Computed properties of Zr6CN2 (P-31m)

The starting structure is a calculated one from the Alexandria database (agm005640947).

r2SCAN: meta-GGA DFT (our DFT code), gave the structure
HSE06: hybrid DFT (our DFT code), at the r2SCAN geometry
PBEsol: plane-wave DFT (our DFT code), relaxed for itself
MACE-MPA-0: machine-learned potential, relaxed for itself

Computing times, on virtual CPUs of a shared AMD EPYC server
Method | k-points | One run
r2SCAN (our DFT code) | 6×6×6 | 36 s on 1 CPU
r2SCAN (VASP) | 6×6×6 | not given
PBEsol (our DFT code) | 6×6×6 | 19 s on 1 CPU
r2SCAN+SOC (our DFT code) | 6×6×6 | 1.8 min on 1 CPU
HSE06 (our DFT code) | 6×6×6 | 1.7 min on 4 CPUs
MACE-MPA-0 | n/a | under 1 s on 1 CPU
One run is the wall time to compute the 9-atom cell from scratch, at fixed geometry with those k-points, plus any analysis of its bands, orbitals and charges, which differs between methods.

The formation energy's elemental references include diamond-cubic C. HSE06 tends to make a metal's bands too wide and its moments too large, so a GGA is often nearer to measurement. The density of states is a broadened average over interpolated bands, and can be 20% or more from the value at the Fermi level itself.

data_Zr6CN2
_symmetry_space_group_name_H-M 'P-31m'
_symmetry_Int_Tables_number 162
_cell_length_a 5.712
_cell_length_b 5.712
_cell_length_c 5.322
_cell_angle_alpha 90
_cell_angle_beta 90
_cell_angle_gamma 120
loop_
_atom_site_label
_atom_site_fract_x
_atom_site_fract_y
_atom_site_fract_z
C1 0 0 0
N1 0.3333 0.6667 0
Zr1 0 0.3352 0.2382

Property | Method and value
Formation energy (eV/atom) | r2SCAN gives −1.150, PBEsol gives −1.106, MACE-MPA-0 gives −1.056
Volume per atom (Å³) | r2SCAN gives 16.71, PBEsol gives 16.20, MACE-MPA-0 gives 16.64
Density of states at E_F (states/eV per atom) | r2SCAN gives 0.93, HSE06 gives 0.74, PBEsol gives 1.01
Highest phonon at Γ (cm⁻¹) | PBEsol gives 577, MACE-MPA-0 gives 492

It has no band gap in r2SCAN, and the states at the Fermi level are mainly Zr d. It has none in HSE06 either.

At 0 K, PBEsol finds it unstable against strain.